Crystal record: Co3B (P-3m1)

Co3B was modelled from Co3Al (P-3m1; itself made from Co by substitution) by replacing Al by B.

How was it computed?
The geometry is from PBE (VASP, 520 eV cutoff) under symmetry constraints. Values from the machine-learned potential PET-OMat-S follow a separate relaxation.

Computing times, on virtual CPUs of a shared server
Method | k-points | One run
PBE (VASP) | 17×17×5 | 4 min on 1 CPU
PET-OMat-S | n/a | under 1 s on 1 CPU
One run is the wall time to compute the 4-atom cell from scratch, at fixed geometry with those k-points, plus any analysis of its bands, orbitals and charges, which differs between methods.

A machine-learned potential finds that this structure, once disturbed, distorts and gains at least 44 meV per atom. The plasma energy is the unscreened one, from the bands' slopes on the Fermi surface, which was sampled on a fine grid of its own, and not on the k-mesh. It is not the plasmon's energy, which is shifted by transitions between bands. Among metals that have been measured, Drude fits to optical data mostly come within 10% of such values for simple and noble metals. They are up to about 40% lower for transition metals and their compounds, and lower still for strongly correlated ones. The mean over directions is a root mean square. Bulk Co3B was computed with parallel spins. At its relaxed geometry under PBE, the lower of two antiparallel starts ends within 15 meV per magnetic atom, so the true order is left open.

Where are the atoms?
The crystal is trigonal (P-3m1). Its primitive cell in extended XYZ format, in Å:
4
Lattice="2.5616 0 0 -1.2808 2.2184 0 0 0 6.7302" pbc="T T T"
B 0 0 0
Co 0 1.479 1.353
Co 0 0 3.365
Co 1.281 0.739 5.377

What does the calculation predict?
Formation energy (eV/atom): PBE gives 0.043, PET-OMat-S gives 0.042
Spin moment per atom (μB): PBE gives 0.75
Volume per atom (Å³): PBE gives 9.56, PET-OMat-S gives 9.60
Drude plasma energy (mean over directions), in eV: PBE gives 5.60

It has no band gap in PBE, and the states at the Fermi level are mainly Co d.

What is known of its stability?
At 0 K, PET-OMat-S finds it unstable, with imaginary vibration in a supercell of 64 atoms (down to 144i cm⁻¹). In PBE it is unstable against its elements.